Relaxed structures: Ti2In

One point defect at a time was put into Ti2In: C interstitial; O interstitial. The perfect cell has 36 atoms. Its lattice was held, and the atoms relaxed.

A neutral C interstitial in Ti2In (P63/mmc), 36-atom cell, relaxed in r2SCAN (doubtful: the cell, or its vacuum, may be too small for this result):
37
Lattice="7.0979 4.098 0 0 -8.196 0 0 0 -11.3789" pbc="T T T"
Ti 4.891 -0.092 -11.256
In 2.197 -6.733 -11.222
Ti 6.886 -4.202 -11.239
Ti 2.35 -3.862 -11.239
In 4.701 -2.774 -9.816
In 0.021 -2.684 -9.816
Ti 2.419 -1.118 -9.769
Ti 4.544 2.562 -9.769
Ti 0.045 -5.49 -9.739
C 3.656 0.621 -9.723
Ti 2.28 -6.78 -8.391
Ti 6.935 -4.152 -8.411
Ti 2.331 -3.93 -8.411
Ti 4.968 -0.136 -8.333
In 4.565 -5.53 -6.961
Ti 4.705 -2.729 -6.969
In 2.339 -1.188 -6.961
Ti 7.081 1.388 -6.969
In 0.118 -5.532 -6.938
Ti 6.911 -4.169 -5.524
Ti 2.334 -3.901 -5.524
Ti 4.839 -0.062 -5.534
In 2.334 -6.811 -5.425
Ti 0.048 -5.492 -4.066
Ti 4.607 -5.478 -4.065
In 4.692 -2.701 -4.134
Ti 2.316 -1.251 -4.065
In 7.051 1.385 -4.134
Ti 2.308 -6.796 -2.735
Ti 6.912 -4.163 -2.732
Ti 2.329 -3.905 -2.732
Ti 4.807 -0.043 -2.735
In 0.043 -5.489 -1.312
In 4.549 -5.55 -1.288
Ti 4.686 -2.737 -1.31
In 2.349 -1.165 -1.288
Ti 7.079 1.408 -1.31

A neutral C interstitial in Ti2In (P63/mmc), 36-atom cell, relaxed in PBEsol (doubtful: the cell, or its vacuum, may be too small for this result):
37
Lattice="7.0484 4.0694 0 0 -8.1387 0 0 0 -11.2277" pbc="T T T"
In 2.182 -6.686 -11.081
Ti 6.839 -4.163 -11.082
Ti 2.326 -3.841 -11.082
Ti 4.858 -0.092 -11.11
In 4.661 -2.75 -9.687
In 0.013 -2.661 -9.687
Ti 0.045 -5.452 -9.61
Ti 2.401 -1.107 -9.64
C 3.63 0.617 -9.595
Ti 4.509 2.544 -9.64
Ti 2.253 -6.727 -8.284
Ti 6.885 -4.116 -8.302
Ti 2.308 -3.905 -8.302
Ti 4.929 -0.133 -8.211
In 4.538 -5.498 -6.869
Ti 4.674 -2.719 -6.877
In 2.331 -1.182 -6.869
Ti 7.041 1.381 -6.877
In 0.111 -5.49 -6.842
In 2.324 -6.767 -5.369
Ti 6.87 -4.135 -5.448
Ti 2.317 -3.882 -5.448
Ti 4.809 -0.063 -5.447
In 4.66 -2.682 -4.079
In 7.002 1.375 -4.079
Ti 0.056 -5.458 -4.01
Ti 4.575 -5.438 -4.01
Ti 2.298 -1.243 -4.01
Ti 2.29 -6.748 -2.71
Ti 6.872 -4.128 -2.694
Ti 2.313 -3.887 -2.694
Ti 4.766 -0.039 -2.711
In 4.521 -5.515 -1.265
In 0.037 -5.447 -1.289
Ti 4.652 -2.725 -1.295
In 2.338 -1.157 -1.265
Ti 7.036 1.403 -1.295

A neutral O interstitial in Ti2In (P63/mmc), 36-atom cell, relaxed in r2SCAN (doubtful: the cell, or its vacuum, may be too small for this result):
37
Lattice="7.0979 4.098 0 0 -8.196 0 0 0 -11.3789" pbc="T T T"
Ti 6.991 1.354 -11.37
O 1.379 -3.602 -10.245
Ti 4.774 2.634 -10.158
Ti 0.04 -5.311 -10.124
In 4.753 -2.757 -10.136
Ti 2.19 -1.588 -10.124
In 2.334 1.25 -10.136
Ti 2.534 -4.269 -8.681
Ti 7.088 -3.953 -8.74
Ti 4.537 -0.175 -8.74
In 6.879 1.419 -8.527
Ti 4.688 -2.755 -7.283
Ti 2.3 1.305 -7.283
In 2.167 -1.516 -7.243
In 7.064 -1.23 -7.243
In 4.751 2.647 -7.196
Ti 2.454 -4.223 -5.81
Ti 7.054 -3.989 -5.83
Ti 4.551 -0.127 -5.83
Ti 7.024 1.335 -5.659
Ti 2.229 -1.47 -4.462
Ti 7.056 -1.307 -4.462
In 4.691 -2.775 -4.439
In 2.319 1.312 -4.439
Ti 4.777 2.632 -4.438
Ti 2.494 -4.246 -3.027
Ti 7.061 -3.975 -3.046
Ti 4.543 -0.141 -3.046
In 7.073 1.307 -2.972
Ti 4.709 -2.791 -1.602
In 2.202 -1.5 -1.557
In 7.068 -1.268 -1.557
Ti 2.342 1.304 -1.602
In 4.864 2.582 -1.573
Ti 2.62 -4.319 -0.233
Ti 7.065 -4.021 -0.137
Ti 4.584 -0.121 -0.137

A neutral O interstitial in Ti2In (P63/mmc), 36-atom cell, relaxed in PBEsol (doubtful: the cell, or its vacuum, may be too small for this result):
37
Lattice="7.0484 4.0694 0 0 -8.1387 0 0 0 -11.2277" pbc="T T T"
Ti 6.939 1.346 -11.209
O 1.369 -3.577 -10.1
Ti 0.049 -5.261 -9.984
In 4.719 -2.731 -10.006
Ti 2.168 -1.592 -9.984
In 2.312 1.238 -10.006
Ti 4.733 2.62 -10.015
Ti 2.516 -4.239 -8.562
Ti 7.032 -3.933 -8.632
Ti 4.509 -0.164 -8.632
In 6.827 1.411 -8.411
Ti 4.664 -2.729 -7.189
Ti 2.282 1.285 -7.189
In 2.155 -1.511 -7.147
In 7.022 -1.221 -7.147
In 4.708 2.634 -7.101
Ti 7.003 -3.971 -5.751
Ti 4.527 -0.12 -5.751
Ti 2.428 -4.188 -5.723
Ti 6.973 1.327 -5.577
In 4.657 -2.756 -4.385
Ti 2.211 -1.457 -4.398
Ti 7.003 -1.296 -4.398
In 2.302 1.304 -4.385
Ti 4.747 2.612 -4.374
Ti 2.476 -4.216 -2.998
Ti 7.012 -3.956 -3.012
Ti 4.519 -0.135 -3.012
In 7.026 1.296 -2.921
Ti 4.687 -2.771 -1.591
Ti 2.33 1.285 -1.591
In 2.194 -1.495 -1.532
In 7.027 -1.263 -1.532
In 4.827 2.566 -1.55
Ti 2.593 -4.283 -0.245
Ti 7.011 -3.997 -0.134
Ti 4.555 -0.114 -0.134
